Relaxed structures: RbKTl2Cl4

In RbKTl2Cl4, a fraction x of the Cl atoms was replaced by Br. Every composition used one cell of 8 atoms with 4 of these sites, and the atoms and the lattice relaxed.

RbKTl2Cl4 (P2/m), relaxed in LDA (VASP):
{"group": "P2/m", "cell": {"a": 7.618, "b": 4.397, "c": 7.635, "beta": 109.41}, "sites": [["Cl", "2m", 0.257, 0, 0.7541], ["Cl", "2n", 0.256, 0.5, 0.2501], ["K", "1e", 0.5, 0.5, 0], ["Rb", "1a", 0, 0, 0], ["Tl", "1f", 0, 0.5, 0.5], ["Tl", "1g", 0.5, 0, 0.5]]}

RbKTl2Cl4 (P2/m), relaxed in r2SCAN+SOC (our DFT code):
{"group": "P2/m", "cell": {"a": 7.889, "b": 4.551, "c": 7.901, "beta": 109.41}, "sites": [["Cl", "2m", 0.2572, 0, 0.7544], ["Cl", "2n", 0.2559, 0.5, 0.2498], ["K", "1e", 0.5, 0.5, 0], ["Rb", "1a", 0, 0, 0], ["Tl", "1f", 0, 0.5, 0.5], ["Tl", "1g", 0.5, 0, 0.5]]}

RbKTl2Cl4 (P2/m), relaxed in mBEEF (VASP):
{"group": "P2/m", "cell": {"a": 7.986, "b": 4.62, "c": 8.007, "beta": 109.51}, "sites": [["Cl", "2m", 0.2436, 0, 0.742], ["Cl", "2n", 0.2479, 0.5, 0.2555], ["K", "1f", 0, 0.5, 0.5], ["Rb", "1a", 0, 0, 0], ["Tl", "1e", 0.5, 0.5, 0], ["Tl", "1g", 0.5, 0, 0.5]]}

RbKTl2Cl4 (P2/m), relaxed in r2SCAN0 (VASP):
{"group": "P2/m", "cell": {"a": 7.887, "b": 4.554, "c": 7.916, "beta": 109.38}, "sites": [["Cl", "2m", 0.2574, 0, 0.7554], ["Cl", "2n", 0.2554, 0.5, 0.2489], ["K", "1e", 0.5, 0.5, 0], ["Rb", "1a", 0, 0, 0], ["Tl", "1f", 0, 0.5, 0.5], ["Tl", "1g", 0.5, 0, 0.5]]}

RbKTl2BrCl3 (Pm), relaxed in PBEsol (our DFT code):
{"group": "Pm", "cell": {"a": 7.892, "b": 4.546, "c": 7.893, "beta": 109.62}, "sites": [["Br", "1a", 0.2546, 0, 0.7478], ["Cl", "1a", 0.7573, 0, 0.2594], ["Cl", "1b", 0.2491, 0.5, 0.2533], ["Cl", "1b", 0.746, 0.5, 0.7419], ["K", "1b", 0.9915, 0.5, 0.4926], ["Rb", "1a", 0.9928, 0, 0.0017], ["Tl", "1a", 0.5025, 0, 0.494], ["Tl", "1b", 0.5061, 0.5, 0.0093]]}

RbKTl2BrCl3 (Pm), relaxed in LDA (VASP):
{"group": "Pm", "cell": {"a": 7.701, "b": 4.441, "c": 7.723, "beta": 109.58}, "sites": [["Br", "1a", 0.7482, 0, 0.2545], ["Cl", "1a", 0.262, 0, 0.7603], ["Cl", "1b", 0.2521, 0.5, 0.2462], ["Cl", "1b", 0.7403, 0.5, 0.7452], ["K", "1b", 0.4939, 0.5, 0.9931], ["Rb", "1a", 0.0003, 0, 0.9911], ["Tl", "1a", 0.4917, 0, 0.5012], ["Tl", "1b", 0.0115, 0.5, 0.5083]]}

RbKTl2Br2Cl2 (P2/m), relaxed in PBEsol (our DFT code):
{"group": "P2/m", "cell": {"a": 7.967, "b": 4.617, "c": 7.972, "beta": 109.12}, "sites": [["Br", "2n", 0.2542, 0.5, 0.2566], ["Cl", "2m", 0.2484, 0, 0.7454], ["K", "1f", 0, 0.5, 0.5], ["Rb", "1a", 0, 0, 0], ["Tl", "1e", 0.5, 0.5, 0], ["Tl", "1g", 0.5, 0, 0.5]]}

RbKTl2Br2Cl2 (P2/m), relaxed in r2SCAN (our DFT code):
{"group": "P2/m", "cell": {"a": 8.072, "b": 4.674, "c": 8.088, "beta": 109.05}, "sites": [["Br", "2n", 0.2564, 0.5, 0.2523], ["Cl", "2m", 0.2563, 0, 0.7545], ["K", "1e", 0.5, 0.5, 0], ["Rb", "1a", 0, 0, 0], ["Tl", "1f", 0, 0.5, 0.5], ["Tl", "1g", 0.5, 0, 0.5]]}

RbKTl2Br2Cl2 (P2/m), relaxed in LDA (VASP):
{"group": "P2/m", "cell": {"a": 7.784, "b": 4.507, "c": 7.799, "beta": 109.05}, "sites": [["Br", "2n", 0.2567, 0.5, 0.2529], ["Cl", "2m", 0.2557, 0, 0.753], ["K", "1e", 0.5, 0.5, 0], ["Rb", "1a", 0, 0, 0], ["Tl", "1f", 0, 0.5, 0.5], ["Tl", "1g", 0.5, 0, 0.5]]}

RbKTl2Br2Cl2 (P2/m), relaxed in r2SCAN+SOC (our DFT code):
{"group": "P2/m", "cell": {"a": 8.065, "b": 4.669, "c": 8.074, "beta": 109.07}, "sites": [["Br", "2n", 0.2565, 0.5, 0.2532], ["Cl", "2m", 0.2562, 0, 0.7544], ["K", "1e", 0.5, 0.5, 0], ["Rb", "1a", 0, 0, 0], ["Tl", "1f", 0, 0.5, 0.5], ["Tl", "1g", 0.5, 0, 0.5]]}

RbKTl2Br2Cl2 (P2/m), relaxed in mBEEF (VASP):
{"group": "P2/m", "cell": {"a": 8.164, "b": 4.738, "c": 8.182, "beta": 109.14}, "sites": [["Br", "2n", 0.2518, 0.5, 0.2559], ["Cl", "2m", 0.2419, 0, 0.7421], ["K", "1f", 0, 0.5, 0.5], ["Rb", "1a", 0, 0, 0], ["Tl", "1e", 0.5, 0.5, 0], ["Tl", "1g", 0.5, 0, 0.5]]}

RbKTl2Br2Cl2 (P2/m), relaxed in r2SCAN0 (VASP):
{"group": "P2/m", "cell": {"a": 8.064, "b": 4.672, "c": 8.09, "beta": 109.05}, "sites": [["Br", "2n", 0.256, 0.5, 0.2518], ["Cl", "2m", 0.2564, 0, 0.7552], ["K", "1e", 0.5, 0.5, 0], ["Rb", "1a", 0, 0, 0], ["Tl", "1f", 0, 0.5, 0.5], ["Tl", "1g", 0.5, 0, 0.5]]}

RbKTl2Br3Cl (Pm), relaxed in PBEsol (our DFT code):
{"group": "Pm", "cell": {"a": 8.045, "b": 4.652, "c": 8.046, "beta": 109.26}, "sites": [["Br", "1a", 0.7493, 0, 0.2556], ["Br", "1b", 0.255, 0.5, 0.2525], ["Br", "1b", 0.7419, 0.5, 0.7434], ["Cl", "1a", 0.2589, 0, 0.7567], ["K", "1b", 0.4916, 0.5, 0.9905], ["Rb", "1a", 0.0032, 0, 0.993], ["Tl", "1a", 0.4937, 0, 0.5033], ["Tl", "1b", 0.0065, 0.5, 0.5051]]}

RbKTl2Br3Cl (Pm), relaxed in r2SCAN (our DFT code):
{"group": "Pm", "cell": {"a": 8.149, "b": 4.713, "c": 8.17, "beta": 109.22}, "sites": [["Br", "1a", 0.7484, 0, 0.2534], ["Br", "1b", 0.254, 0.5, 0.2495], ["Br", "1b", 0.7413, 0.5, 0.7446], ["Cl", "1a", 0.261, 0, 0.7598], ["K", "1b", 0.4925, 0.5, 0.9917], ["Rb", "1a", 0.0026, 0, 0.9922], ["Tl", "1a", 0.4925, 0, 0.503], ["Tl", "1b", 0.0075, 0.5, 0.5058]]}

RbKTl2Br3Cl (Pm), relaxed in LDA (VASP):
{"group": "Pm", "cell": {"a": 7.854, "b": 4.542, "c": 7.881, "beta": 109.21}, "sites": [["Br", "1a", 0.7484, 0, 0.2545], ["Br", "1b", 0.2546, 0.5, 0.2502], ["Br", "1b", 0.7412, 0.5, 0.7436], ["Cl", "1a", 0.2599, 0, 0.7582], ["K", "1b", 0.4924, 0.5, 0.9913], ["Rb", "1a", 0.0025, 0, 0.9924], ["Tl", "1a", 0.4926, 0, 0.503], ["Tl", "1b", 0.0085, 0.5, 0.5068]]}

RbKTl2Br4 (P2/m), relaxed in PBEsol (our DFT code):
{"group": "P2/m", "cell": {"a": 8.129, "b": 4.694, "c": 8.131, "beta": 109.47}, "sites": [["Br", "2m", 0.2511, 0, 0.7456], ["Br", "2n", 0.2548, 0.5, 0.2565], ["K", "1f", 0, 0.5, 0.5], ["Rb", "1a", 0, 0, 0], ["Tl", "1e", 0.5, 0.5, 0], ["Tl", "1g", 0.5, 0, 0.5]]}

RbKTl2Br4 (P2/m), relaxed in r2SCAN (our DFT code):
{"group": "P2/m", "cell": {"a": 8.243, "b": 4.756, "c": 8.257, "beta": 109.41}, "sites": [["Br", "2m", 0.2559, 0, 0.7516], ["Br", "2n", 0.2563, 0.5, 0.2525], ["K", "1e", 0.5, 0.5, 0], ["Rb", "1a", 0, 0, 0], ["Tl", "1f", 0, 0.5, 0.5], ["Tl", "1g", 0.5, 0, 0.5]]}

RbKTl2Br4 (P2/m), relaxed in LDA (VASP):
{"group": "P2/m", "cell": {"a": 7.939, "b": 4.581, "c": 7.964, "beta": 109.38}, "sites": [["Br", "2m", 0.2555, 0, 0.7504], ["Br", "2n", 0.2567, 0.5, 0.2536], ["K", "1e", 0.5, 0.5, 0], ["Rb", "1a", 0, 0, 0], ["Tl", "1f", 0, 0.5, 0.5], ["Tl", "1g", 0.5, 0, 0.5]]}

RbKTl2Br4 (P2/m), relaxed in r2SCAN+SOC (our DFT code):
{"group": "P2/m", "cell": {"a": 8.235, "b": 4.751, "c": 8.242, "beta": 109.42}, "sites": [["Br", "2m", 0.2557, 0, 0.751], ["Br", "2n", 0.2565, 0.5, 0.253], ["K", "1e", 0.5, 0.5, 0], ["Rb", "1a", 0, 0, 0], ["Tl", "1f", 0, 0.5, 0.5], ["Tl", "1g", 0.5, 0, 0.5]]}

RbKTl2Br4 (P2/m), relaxed in mBEEF (VASP):
{"group": "P2/m", "cell": {"a": 8.336, "b": 4.826, "c": 8.355, "beta": 109.52}, "sites": [["Br", "2m", 0.2462, 0, 0.7431], ["Br", "2n", 0.2504, 0.5, 0.256], ["K", "1f", 0, 0.5, 0.5], ["Rb", "1a", 0, 0, 0], ["Tl", "1e", 0.5, 0.5, 0], ["Tl", "1g", 0.5, 0, 0.5]]}

RbKTl2Br4 (P2/m), relaxed in r2SCAN0 (VASP):
{"group": "P2/m", "cell": {"a": 8.236, "b": 4.757, "c": 8.257, "beta": 109.42}, "sites": [["Br", "2m", 0.2559, 0, 0.7521], ["Br", "2n", 0.256, 0.5, 0.2518], ["K", "1e", 0.5, 0.5, 0], ["Rb", "1a", 0, 0, 0], ["Tl", "1f", 0, 0.5, 0.5], ["Tl", "1g", 0.5, 0, 0.5]]}
